Relaxed structures: Rh5Ge

Biaxial strain was applied to Rh5Ge in the (001) plane. Positive strain is tensile. The atoms and the rest of the lattice relaxed, so that the only stress is the imposed one.

Rh5Ge (C2/m), -3% biaxial strain in the (001) plane, relaxed in r2SCAN (VASP):
{"group": "C2/m", "cell": {"a": 4.527, "b": 7.878, "c": 4.718, "beta": 108.49}, "sites": [["Ge", "2d", 0, 0.5, 0.5], ["Rh", "2a", 0, 0, 0], ["Rh", "4g", 0, 0.3349, 0], ["Rh", "4h", 0, 0.166, 0.5]]}

Rh5Ge (C2/m), -3% biaxial strain in the (001) plane, relaxed in PBEsol (GPAW):
{"group": "C2/m", "cell": {"a": 4.518, "b": 7.842, "c": 4.706, "beta": 108.66}, "sites": [["Ge", "2d", 0, 0.5, 0.5], ["Rh", "2a", 0, 0, 0], ["Rh", "4g", 0, 0.3344, 0], ["Rh", "4h", 0, 0.1665, 0.5]]}

Rh5Ge (C2/m), -1.5% biaxial strain in the (001) plane, relaxed in r2SCAN (VASP):
{"group": "C2/m", "cell": {"a": 4.597, "b": 7.999, "c": 4.678, "beta": 108.95}, "sites": [["Ge", "2d", 0, 0.5, 0.5], ["Rh", "2a", 0, 0, 0], ["Rh", "4g", 0, 0.3355, 0], ["Rh", "4h", 0, 0.1661, 0.5]]}

Rh5Ge (C2/m), -1.5% biaxial strain in the (001) plane, relaxed in PBEsol (GPAW):
{"group": "C2/m", "cell": {"a": 4.588, "b": 7.963, "c": 4.667, "beta": 109.12}, "sites": [["Ge", "2d", 0, 0.5, 0.5], ["Rh", "2a", 0, 0, 0], ["Rh", "4g", 0, 0.3348, 0], ["Rh", "4h", 0, 0.1666, 0.5]]}

Rh5Ge (C2/m), +1.5% biaxial strain in the (001) plane, relaxed in r2SCAN (VASP):
{"group": "C2/m", "cell": {"a": 4.737, "b": 8.243, "c": 4.601, "beta": 109.85}, "sites": [["Ge", "2d", 0, 0.5, 0.5], ["Rh", "2a", 0, 0, 0], ["Rh", "4g", 0, 0.3371, 0], ["Rh", "4h", 0, 0.1665, 0.5]]}

Rh5Ge (C2/m), +1.5% biaxial strain in the (001) plane, relaxed in PBEsol (GPAW):
{"group": "C2/m", "cell": {"a": 4.728, "b": 8.206, "c": 4.591, "beta": 110.03}, "sites": [["Ge", "2d", 0, 0.5, 0.5], ["Rh", "2a", 0, 0, 0], ["Rh", "4g", 0, 0.3362, 0], ["Rh", "4h", 0, 0.1671, 0.5]]}

Rh5Ge (C2/m), +3% biaxial strain in the (001) plane, relaxed in r2SCAN (VASP):
{"group": "C2/m", "cell": {"a": 4.807, "b": 8.365, "c": 4.564, "beta": 110.3}, "sites": [["Ge", "2d", 0, 0.5, 0.5], ["Rh", "2a", 0, 0, 0], ["Rh", "4g", 0, 0.3382, 0], ["Rh", "4h", 0, 0.167, 0.5]]}

Rh5Ge (C2/m), +3% biaxial strain in the (001) plane, relaxed in PBEsol (GPAW):
{"group": "C2/m", "cell": {"a": 4.798, "b": 8.327, "c": 4.555, "beta": 110.48}, "sites": [["Ge", "2d", 0, 0.5, 0.5], ["Rh", "2a", 0, 0, 0], ["Rh", "4g", 0, 0.3372, 0], ["Rh", "4h", 0, 0.1676, 0.5]]}

Rh5Ge (C2/m), +3% biaxial strain in the (001) plane, other dimensions held, relaxed in r2SCAN (VASP):
{"group": "C2/m", "cell": {"a": 4.807, "b": 8.365, "c": 4.655, "beta": 109.95}, "sites": [["Ge", "2d", 0, 0.5, 0.5], ["Rh", "2a", 0, 0, 0], ["Rh", "4g", 0, 0.3374, 0], ["Rh", "4h", 0, 0.1664, 0.5]]}

Rh5Ge (C2/m), +3% biaxial strain in the (001) plane, other dimensions held, relaxed in PBEsol (GPAW):
{"group": "C2/m", "cell": {"a": 4.798, "b": 8.327, "c": 4.644, "beta": 110.12}, "sites": [["Ge", "2d", 0, 0.5, 0.5], ["Rh", "2a", 0, 0, 0], ["Rh", "4g", 0, 0.3363, 0], ["Rh", "4h", 0, 0.1671, 0.5]]}
